Relaxed structures: HfSn2S5Se

One point defect at a time was put into HfSn2S5Se: S vacancy (site 2 of 5); Hf interstitial; Sn interstitial. The perfect cell has 36 atoms. Its lattice was held, and the atoms relaxed.

A neutral S vacancy (site 2 of 5) in HfSn2S5Se (P3m1), 36-atom cell, relaxed in r2SCAN+D3(BJ) (VASP):
35
Lattice="7.346 0 0 -3.673 6.3618 0 0 0 17.9142" pbc="T T T"
Hf -1.747 3.129 0.048
Hf 1.922 3.132 0.025
Hf -3.588 6.312 0.025
Hf 0.088 6.311 0.032
S 0.097 2.064 1.431
S 1.922 5.252 1.435
S 3.754 2.069 1.458
S -1.751 5.257 1.458
S 5.804 1.077 4.384
S 0.133 3.978 4.384
S 3.618 4.273 4.46
Sn 3.44 0.134 5.264
Sn 5.478 3.199 5.851
Sn 1.792 3.387 6.126
Sn 3.472 6.297 6.126
S 3.598 2.161 7.262
S -1.909 5.346 7.262
S 1.484 5.505 7.332
S -0.03 2.138 7.403
Se 1.81 1.076 10.442
Se 5.475 1.085 10.444
Se -0.039 4.259 10.444
Se 3.634 4.264 10.439
Sn 3.643 0.017 12.06
Sn 7.316 0.017 12.056
Sn 1.807 3.198 12.056
Sn 5.476 3.2 12.06
S -0.025 2.135 13.522
S 3.646 2.137 13.524
S -1.864 5.316 13.524
S 1.808 5.318 13.523
S 1.926 1.008 16.535
S 5.591 1.017 16.543
S 0.078 4.192 16.543
S 3.767 4.187 16.542

A neutral S vacancy (site 2 of 5) in HfSn2S5Se (P3m1), 36-atom cell, relaxed in PBE+D3(BJ) (VASP):
35
Lattice="7.3424 0 0 -3.6712 6.3587 0 0 0 17.5269" pbc="T T T"
Hf 1.926 3.129 0.02
Hf -3.583 6.306 0.02
Hf 0.091 6.306 0.03
Hf -1.741 3.125 0.05
S 0.104 2.06 1.436
S 1.926 5.247 1.442
S 3.754 2.065 1.472
S -1.747 5.255 1.472
S 5.805 1.08 4.243
S 0.131 3.97 4.243
S 3.614 4.272 4.326
Sn 3.432 0.138 5.134
Sn 5.472 3.199 5.735
Sn 1.786 3.383 6.005
Sn 3.47 6.299 6.005
S 3.594 2.149 7.161
S -1.899 5.351 7.161
S 1.463 5.514 7.216
S -0.039 2.142 7.31
Se 3.627 4.265 10.145
Se 1.812 1.073 10.152
Se 5.467 1.088 10.155
Se -0.044 4.26 10.155
Sn 3.641 0.017 11.801
Sn 7.313 0.017 11.787
Sn 1.806 3.196 11.787
Sn 5.472 3.2 11.794
S -0.023 2.133 13.272
S 3.645 2.138 13.278
S -1.864 5.312 13.278
S 1.81 5.314 13.277
S 1.931 1.005 16.133
S 5.59 1.016 16.143
S 0.079 4.189 16.143
S 3.771 4.181 16.141

A neutral Hf interstitial in HfSn2S5Se (P3m1), 36-atom cell, spin-polarized, relaxed in r2SCAN+D3(BJ) (VASP):
{"group": "P3m1", "cell": {"a": 7.346, "c": 17.914}, "sites": [["Hf", "1c", "2/3", "1/3", 0.0008], ["Hf", "1c", "2/3", "1/3", 0.4695], ["Hf", "3d", 0.1667, 0.3333, 0.0008], ["S", "1a", 0, 0, 0.2516], ["S", "1a", 0, 0, 0.9222], ["S", "1b", "1/3", "2/3", 0.0792], ["S", "1b", "1/3", "2/3", 0.415], ["S", "1b", "1/3", "2/3", 0.7486], ["S", "3d", 0.0001, 0.5, 0.9219], ["S", "3d", 0.0122, 0.5061, 0.245], ["S", "3d", 0.3026, 0.1513, 0.4241], ["S", "3d", 0.3296, 0.1648, 0.7571], ["S", "3d", 0.3333, 0.1667, 0.0797], ["Se", "1a", 0, 0, 0.5812], ["Se", "3d", 0.5032, 0.0065, 0.5799], ["Sn", "1c", "2/3", "1/3", 0.3097], ["Sn", "1c", "2/3", "1/3", 0.68], ["Sn", "3d", 0.1622, 0.3244, 0.673], ["Sn", "3d", 0.1685, 0.3369, 0.3314]]}

A neutral Hf interstitial in HfSn2S5Se (P3m1), 36-atom cell, spin-polarized, relaxed in PBE+D3(BJ) (VASP):
{"group": "P3m1", "cell": {"a": 7.342, "c": 17.527}, "sites": [["Hf", "1c", "2/3", "1/3", 0.0009], ["Hf", "1c", "2/3", "1/3", 0.472], ["Hf", "3d", 0.1666, 0.3333, 0.0008], ["S", "1a", 0, 0, 0.2466], ["S", "1a", 0, 0, 0.9198], ["S", "1b", "1/3", "2/3", 0.0814], ["S", "1b", "1/3", "2/3", 0.4163], ["S", "1b", "1/3", "2/3", 0.7533], ["S", "3d", 0.0001, 0.5, 0.9195], ["S", "3d", 0.0125, 0.5062, 0.2397], ["S", "3d", 0.3018, 0.1509, 0.4248], ["S", "3d", 0.33, 0.165, 0.7625], ["S", "3d", 0.3332, 0.1666, 0.0821], ["Se", "1a", 0, 0, 0.5793], ["Se", "3d", 0.501, 0.002, 0.5784], ["Sn", "1c", "2/3", "1/3", 0.3075], ["Sn", "1c", "2/3", "1/3", 0.6818], ["Sn", "3d", 0.1615, 0.323, 0.6757], ["Sn", "3d", 0.1689, 0.3378, 0.3289]]}

A neutral Sn interstitial in HfSn2S5Se (P3m1), 36-atom cell, relaxed in r2SCAN+D3(BJ) (VASP):
{"group": "P3m1", "cell": {"a": 7.346, "c": 17.914}, "sites": [["Hf", "1a", 0, 0, 0.999], ["Hf", "3d", 0.5, 0.0001, 0.9987], ["S", "1a", 0, 0, 0.2401], ["S", "1a", 0, 0, 0.7555], ["S", "1b", "1/3", "2/3", 0.4027], ["S", "1b", "1/3", "2/3", 0.9203], ["S", "1c", "2/3", "1/3", 0.0769], ["S", "3d", 0.0104, 0.5052, 0.2359], ["S", "3d", 0.1668, 0.3336, 0.0771], ["S", "3d", 0.3327, 0.1663, 0.9206], ["S", "3d", 0.3359, 0.1679, 0.4022], ["S", "3d", 0.5087, 0.0175, 0.7623], ["Se", "1c", "2/3", "1/3", 0.5839], ["Se", "3d", 0.1748, 0.3497, 0.5865], ["Sn", "1a", 0, 0, 0.495], ["Sn", "1b", "1/3", "2/3", 0.6963], ["Sn", "1c", "2/3", "1/3", 0.31], ["Sn", "3d", 0.1684, 0.3368, 0.319], ["Sn", "3d", 0.3361, 0.168, 0.6757]]}

A neutral Sn interstitial in HfSn2S5Se (P3m1), 36-atom cell, relaxed in PBE+D3(BJ) (VASP):
{"group": "P3m1", "cell": {"a": 7.342, "c": 17.527}, "sites": [["Hf", "1a", 0, 0, 0.9992], ["Hf", "3d", 0.5001, 0.0002, 0.9986], ["S", "1a", 0, 0, 0.2371], ["S", "1a", 0, 0, 0.7582], ["S", "1b", "1/3", "2/3", 0.4053], ["S", "1b", "1/3", "2/3", 0.918], ["S", "1c", "2/3", "1/3", 0.079], ["S", "3d", 0.0124, 0.5062, 0.2319], ["S", "3d", 0.1669, 0.3338, 0.0793], ["S", "3d", 0.3321, 0.1661, 0.9184], ["S", "3d", 0.3394, 0.1697, 0.4038], ["S", "3d", 0.5105, 0.0211, 0.7664], ["Se", "1c", "2/3", "1/3", 0.5803], ["Se", "3d", 0.1782, 0.3565, 0.5848], ["Sn", "1a", 0, 0, 0.4955], ["Sn", "1b", "1/3", "2/3", 0.7015], ["Sn", "1c", "2/3", "1/3", 0.3065], ["Sn", "3d", 0.1685, 0.3369, 0.3187], ["Sn", "3d", 0.3363, 0.1682, 0.6757]]}
